Relaxed structures: SiSn

Films of SiSn with (100) faces were cut to different thicknesses. Hydrogen caps every broken bond. Indices refer to the conventional cell of the ordered crystal (Imm2). On the cubic axes of the simpler crystal in which Si and Sn aren't told apart, (100) is of the type {110}. The in-plane lattice was held at the bulk's, and all atoms relaxed.

The (100) surface of SiSn (Imm2), 4.2 Å film, hydrogen-capped, relaxed in PBEsol (GPAW):
24
Lattice="18.0009 0 0 0 4.2459 0 0 0 17.9361" pbc="T T F"
H 11.065 2.123 6.348
H 2.388 0 6.541
H 14.39 0 6.541
H 5.062 2.123 6.706
H 17.059 2.123 6.722
H 8.392 0 6.884
Si 13.518 0 7.773
Sn 12.06 2.123 7.76
Sn 1.388 0 7.948
Si 17.93 2.123 7.955
Si 7.524 0 8.118
Sn 6.064 2.123 8.111
Sn 15.065 0 9.826
Si 16.525 2.123 9.818
Si 8.929 0 9.981
Sn 10.389 2.123 9.988
Sn 3.059 0 10.177
Si 4.518 2.123 10.163
H 17.392 2.123 11.052
H 8.059 0 11.214
H 14.062 0 11.23
H 5.39 2.123 11.395
H 11.389 2.123 11.395
H 2.064 0 11.588

The (100) surface of SiSn (Imm2), 6.3 Å film, hydrogen-capped, relaxed in PBEsol (GPAW):
30
Lattice="18.0009 0 0 0 4.2459 0 0 0 20.0352" pbc="T T F"
H 11.188 2.123 6.342
H 2.095 0 6.355
H 5.213 2.123 6.522
H 14.508 0 6.707
H 8.524 0 6.901
H 16.822 2.123 6.911
Sn 12.116 2.123 7.801
Sn 1.265 0 7.869
Si 13.575 0 7.895
Sn 6.129 2.123 7.987
Si 7.594 0 8.09
Si 17.811 2.123 8.054
Sn 3.058 0 10.018
Si 8.919 0 10.018
Sn 15.042 0 10.018
Si 4.541 2.123 10.018
Sn 10.408 2.123 10.018
Si 16.538 2.123 10.018
Si 7.594 0 11.945
Sn 6.129 2.123 12.049
Si 17.811 2.123 11.981
Si 13.575 0 12.14
Sn 1.265 0 12.166
Sn 12.116 2.123 12.234
H 8.524 0 13.134
H 16.822 2.123 13.124
H 14.508 0 13.328
H 5.213 2.123 13.513
H 2.095 0 13.681
H 11.188 2.123 13.693

The (100) surface of SiSn (Imm2), 8.4 Å film, hydrogen-capped, relaxed in PBEsol (GPAW):
36
Lattice="18.0009 0 0 0 4.2459 0 0 0 22.1342" pbc="T T F"
H 1.761 0 6.219
H 11.317 2.123 6.349
H 5.404 2.123 6.371
H 8.676 0 6.939
H 14.617 0 6.852
H 16.576 2.123 7.094
Sn 1.086 0 7.809
Sn 12.184 2.123 7.845
Sn 6.233 2.123 7.887
Si 13.639 0 8.004
Si 7.686 0 8.081
Si 17.66 2.123 8.148
Sn 3.047 0 9.803
Si 4.531 2.123 9.824
Sn 10.437 2.123 10.033
Si 8.942 0 10.058
Sn 15.021 0 10.193
Si 16.528 2.123 10.203
Si 7.528 0 11.931
Sn 6.021 2.123 11.942
Sn 1.437 0 12.101
Si 17.942 2.123 12.076
Si 13.531 0 12.31
Sn 12.048 2.123 12.331
Si 8.659 0 13.986
Si 4.639 2.123 14.131
Si 16.686 2.123 14.054
Sn 15.233 0 14.247
Sn 3.183 0 14.289
Sn 10.087 2.123 14.325
H 7.575 0 15.04
H 17.676 2.123 15.196
H 5.616 2.123 15.283
H 2.317 0 15.785
H 14.404 0 15.764
H 10.761 2.123 15.916
